Relaxed structures: V2WO8

The V and W atoms of V2WO8 were arranged in different patterns on the sites that they share. All patterns used one cell of 22 atoms with 6 of these sites, and the atoms and the lattice relaxed.

V2WO8 (P1), Cm order with 20% unlike pairs, relaxed in r2SCAN (VASP):
22
Lattice="-0.0102 -3.6864 4.0395 0.0099 -3.6855 -4.0387 9.5312 1.8433 -0.0047" pbc="T T T"
O 7.607 -1.842 -3.631
O 3.628 -3.686 -1.655
O 7.22 -3.686 -1.668
O 0.017 -3.686 -1.616
V 0.004 -3.685 -0.02
W 3.627 -3.686 0.091
W 3.627 0 0.091
O 9.169 -3.686 0.345
O 9.169 0 0.344
O 3.618 -5.529 0.421
O 1.735 -3.685 0.354
O 5.507 -3.686 0.375
O 3.619 -1.843 0.421
O 7.597 -1.843 0.408
O 1.735 0.001 0.354
O 5.507 0 0.374
V 7.238 -3.687 0.775
V 7.238 -0.001 0.775
O 0.007 -3.687 2.423
O 3.618 -3.686 2.384
O 7.21 -3.686 2.371
V -0.006 -3.686 4.019

V2WO8 (P1), Cm order with 20% unlike pairs, relaxed in PBEsol (VASP):
22
Lattice="-0.0126 -3.6928 3.9805 0.0121 -3.6925 -3.9803 9.5444 1.8471 -0.0099" pbc="T T T"
O 7.619 -1.845 -3.583
O 0.014 -3.693 -1.611
O 3.633 -3.692 -1.647
O 7.235 -3.691 -1.634
V 0 -3.693 -0.011
W 3.631 -3.693 0.116
W 3.631 0 0.116
O 1.736 -3.692 0.342
O 9.182 -3.692 0.331
O 1.736 0 0.342
O 9.182 0.001 0.331
O 3.623 -5.539 0.411
O 5.515 -3.693 0.369
O 3.624 -1.846 0.411
O 7.606 -1.846 0.398
O 5.516 0 0.368
V 7.251 -3.692 0.747
V 7.251 0.001 0.747
O 3.621 -3.692 2.333
O 7.222 -3.691 2.346
O 0.002 -3.693 2.37
V -0.012 -3.693 3.969

V2WO8 (P1), P1 order with 75% unlike pairs, relaxed in PBEsol (VASP):
22
Lattice="-0.0217 -3.6499 3.9294 0.0244 -3.6369 -3.9173 9.702 1.8183 -0.0381" pbc="T T T"
O 7.754 -1.877 -3.564
O 3.639 -3.823 -1.601
O 0.054 -3.661 -1.581
O 7.401 -3.685 -1.591
O 7.3 -0.039 -1.536
V 0.119 -3.658 0.027
V 3.622 -3.525 0.01
V 0.085 -0.069 0.018
O 3.699 -1.818 0.085
W 3.699 0.171 0.112
O 5.534 -3.668 0.31
O 9.333 -3.687 0.321
O 1.795 -3.641 0.348
O 1.791 -0.035 0.317
O 9.334 -0.037 0.339
O 7.726 -1.843 0.359
O 5.606 -0.02 0.445
O 3.679 -5.376 0.603
W 7.289 -3.684 0.654
V 7.32 -0.049 0.698
O 0.007 -3.709 2.341
O 3.725 -3.311 2.313

V2WO8 (P1), Cm order with 50% unlike pairs, relaxed in r2SCAN (VASP):
22
Lattice="-0.0314 -3.663 3.8889 0.0326 -3.6993 -3.924 9.8628 1.839 -0.0496" pbc="T T T"
V 0.211 -3.657 -3.873
O 3.759 -3.746 -1.614
O 0.027 -3.646 -1.582
O 7.49 -3.647 -1.561
V 3.705 -3.885 -0.002
V 0.179 -3.639 0.033
V 3.705 -0.204 0.016
O 3.745 -5.53 0.285
O 7.821 -5.481 0.303
O 1.823 -3.665 0.297
O 5.658 -3.669 0.344
O 9.485 -3.644 0.301
O 3.744 -1.849 0.302
O 7.821 -1.8 0.321
O 1.823 0.016 0.315
O 9.485 0.037 0.318
O 5.658 0.013 0.361
W 7.407 -3.638 0.583
W 7.407 0.043 0.601
O 3.727 -3.728 2.293
O -0.005 -3.628 2.325
O 7.458 -3.629 2.345

V2WO8 (P1), Cm order with 50% unlike pairs, relaxed in PBEsol (VASP):
22
Lattice="-0.0305 -3.6725 3.857 0.0326 -3.708 -3.891 9.8432 1.8425 -0.0484" pbc="T T T"
V 0.209 -3.664 -3.825
O 3.752 -3.754 -1.609
O 0.02 -3.653 -1.568
O 7.481 -3.653 -1.542
V 3.703 -3.903 0.006
V 0.177 -3.646 0.049
V 3.702 -0.213 0.023
O 3.734 -5.547 0.276
O 7.802 -5.493 0.306
O 1.822 -3.676 0.298
O 5.642 -3.683 0.341
O 9.47 -3.653 0.306
O 3.733 -1.857 0.293
O 7.801 -1.803 0.323
O 1.821 0.014 0.315
O 9.469 0.037 0.323
O 5.641 0.008 0.358
W 7.4 -3.646 0.556
W 7.399 0.045 0.573
O 3.72 -3.736 2.265
O -0.011 -3.635 2.306
O 7.45 -3.635 2.332

V2WO8 (P1), P1 order with 30% unlike pairs, relaxed in r2SCAN (VASP):
22
Lattice="-0.0334 -3.6196 3.8405 0.0333 -3.6505 -3.8702 9.9636 1.8168 -0.0544" pbc="T T T"
V 0.215 -3.594 -3.791
O 0.025 -3.613 -1.646
O 7.522 -3.564 -1.561
O 3.847 -3.434 -1.581
V 3.832 -3.787 0.004
O 3.803 -5.454 0.062
W 0.143 -3.62 0.093
V 3.743 -0.235 0.068
O 7.869 -5.393 0.243
O 1.898 -3.611 0.288
O 9.645 -3.62 0.307
O 7.947 -1.794 0.328
O 1.822 0.013 0.325
O 5.674 -0.009 0.305
O 9.58 0.052 0.31
O 5.735 -3.597 0.391
V 7.383 -3.614 0.589
O 3.766 -1.834 0.574
W 7.417 0.064 0.565
O 7.556 -3.622 2.233
O 3.717 -3.949 2.295
O 0.021 -3.578 2.272

V2WO8 (P1), P1 order with 30% unlike pairs, relaxed in PBEsol (VASP):
22
Lattice="-0.0322 -3.6302 3.8132 0.0293 -3.6608 -3.8424 9.9424 1.8256 -0.0475" pbc="T T T"
V 0.207 -3.603 -3.747
O 0.022 -3.625 -1.641
O 3.825 -3.48 -1.575
O 7.52 -3.576 -1.537
V 3.816 -3.809 0.02
O 3.792 -5.472 0.1
W 0.132 -3.632 0.11
V 3.741 -0.232 0.077
O 7.848 -5.402 0.254
O 1.894 -3.625 0.295
O 9.624 -3.627 0.314
O 7.93 -1.794 0.323
O 1.819 0.011 0.315
O 5.66 -0.008 0.315
O 9.559 0.056 0.312
O 5.721 -3.608 0.38
O 3.756 -1.84 0.536
V 7.368 -3.619 0.572
W 7.412 0.07 0.551
O 7.537 -3.617 2.224
O 3.722 -3.911 2.27
O 0.008 -3.587 2.253
